PtPbSeTe (Amm2)

This crystal was built from SnGeSeTe (Pmc21; itself made from GeSe by substitution) by replacing Ge by Pb, then replacing Sn by Pt.

rVV10: plane-wave DFT (our DFT code), gave the structure
HSE06: hybrid DFT (our DFT code), at the rVV10 geometry
r2SCAN+rVV10: meta-GGA DFT (our DFT code), relaxed for itself

Computing times, on virtual CPUs of a shared AMD EPYC server
Method | k-points | One run
rVV10 (our DFT code) | 8×8×3 | 98 s on 1 CPU
r2SCAN+rVV10 (our DFT code) | 8×8×3 | 78 s on 1 CPU
TM (VASP) | 8×8×3 | not given
HSE06 (our DFT code) | 8×8×3 | 92 s on 8 CPUs
HISS (our DFT code) | 4×4×2 | 1.7 min on 2 CPUs
One run is the wall time to compute the 8-atom cell from scratch, at fixed geometry with those k-points, plus any analysis of its bands, orbitals and charges, which differs between methods.

A machine-learned potential finds that this structure, once disturbed, distorts and gains at least 101 meV per atom. HSE06 tends to make a metal's bands too wide and its moments too large, so a GGA is often nearer to measurement. The density of states is a broadened average over interpolated bands, and can be 20% or more from the value at the Fermi level itself. The geometry comes from the rVV10 functional, which tends to make lattice constants too large, by up to about 3%.

Orthorhombic, Amm2 (No. 38), with a = 3.987 Å, b = 4.153 Å, c = 12.593 Å
Pb 2a (0, 0, 0.3381)
Se 2b (1/2, 0, 0.9214)
Pt 2b (1/2, 0, 0.1194)
Te 2a (0, 0, 0.6210)

Property | rVV10 | HSE06 | r2SCAN+rVV10
Formation energy (eV/atom) | −0.175 | n/a | −0.223
Volume per atom (Å³) | 26.06 | n/a | 24.44
Density of states within 0.4 eV of E_F (states/eV per atom) | 0.56 | 0.40 | 0.47

It has no band gap in rVV10. It has none in HSE06 either.

At 0 K, rVV10 finds a vibration that is very soft or unstable.